Relaxed structures: InGa2As3

Films of InGa2As3 with (100) faces were cut to different thicknesses. Each has the bulk's composition, and bare surfaces. Indices refer to the conventional cell of the ordered crystal (I-4m2). On the cubic axes of the simpler crystal in which Ga and In aren't told apart, (100) is of the type {110}. The in-plane lattice was held at the bulk's, and all atoms relaxed.

InGa2As3 (I-4m2), relaxed in PBE (GPAW):
{"group": "I-4m2", "cell": {"a": 4.173, "c": 17.741}, "sites": [["As", "2c", 0, 0.5, 0.25], ["As", "4f", 0, 0.5, 0.5913], ["Ga", "4e", 0, 0, 0.3296], ["In", "2a", 0, 0, 0]]}

The (100) surface of InGa2As3 (I-4m2), 4.2 Å film, relaxed in PBE (GPAW):
12
Lattice="4.1727 0 0 0 17.742 0 0 0 15.082" pbc="T T F"
As 0 10.259 5.736
As 0 16.105 6.448
As 0 4.026 6.581
In 2.086 9.127 6.842
Ga 2.086 14.998 7.268
Ga 0 12.018 7.432
Ga 2.086 3.147 7.65
Ga 0 6.127 7.814
In 0 0.256 8.24
As 2.086 12.897 8.501
As 2.086 7.234 8.634
As 2.086 1.388 9.346

The (100) surface of InGa2As3 (I-4m2), 6.2 Å film, relaxed in PBE (GPAW):
18
Lattice="4.1727 0 0 0 17.742 0 0 0 17.1641" pbc="T T F"
As 0 16.128 6.197
As 0 4.456 6.309
As 0 10.56 6.264
In 2.086 9.097 6.835
Ga 2.086 3.226 6.916
Ga 2.086 14.937 6.886
As 2.086 1.365 8.582
Ga 0 5.596 8.582
As 2.086 7.069 8.582
Ga 0 11.616 8.582
As 2.086 13.099 8.582
In 0 17.43 8.582
Ga 2.086 3.226 10.248
In 2.086 9.097 10.329
Ga 2.086 14.937 10.278
As 0 4.456 10.855
As 0 10.56 10.9
As 0 16.128 10.967

The (100) surface of InGa2As3 (I-4m2), 8.3 Å film, relaxed in PBE (GPAW):
24
Lattice="4.1727 0 0 0 17.742 0 0 0 19.2461" pbc="T T F"
As 0 10.612 6.243
As 0 16.098 6.179
As 0 4.412 6.271
Ga 2.086 3.257 7.017
In 2.086 9.207 6.96
Ga 2.086 14.983 6.997
Ga 0 5.706 8.42
In 0 17.546 8.434
Ga 0 11.756 8.471
As 2.086 7.131 8.571
As 2.086 1.432 8.675
As 2.086 13.184 8.696
As 0 4.313 10.55
As 0 10.303 10.571
As 0 16.002 10.675
Ga 2.086 2.885 10.775
In 2.086 8.675 10.812
Ga 2.086 14.577 10.826
Ga 0 6.112 12.249
Ga 0 12.128 12.229
In 0 0.336 12.287
As 2.086 1.741 13.003
As 2.086 13.283 12.975
As 2.086 7.227 13.067

The (100) surface of InGa2As3 (I-4m2), 10.4 Å film, relaxed in PBE (GPAW):
30
Lattice="4.1727 0 0 0 17.742 0 0 0 21.3282" pbc="T T F"
As 0 16.151 6.163
As 0 4.496 6.322
As 0 10.623 6.282
In 2.086 9.206 6.932
Ga 2.086 15.019 6.947
Ga 2.086 3.316 6.999
In 0 17.565 8.449
Ga 0 5.706 8.528
As 2.086 7.129 8.542
Ga 0 11.763 8.523
As 2.086 1.45 8.603
As 2.086 13.19 8.615
Ga 2.086 2.89 10.664
As 0 4.338 10.664
In 2.086 8.759 10.664
As 0 10.406 10.664
Ga 2.086 14.635 10.664
As 0 16.054 10.664
As 2.086 1.45 12.725
As 2.086 13.19 12.713
Ga 0 5.706 12.8
As 2.086 7.129 12.787
Ga 0 11.763 12.805
In 0 17.565 12.879
Ga 2.086 3.316 14.329
In 2.086 9.206 14.396
Ga 2.086 15.019 14.382
As 0 4.496 15.006
As 0 10.623 15.046
As 0 16.151 15.165
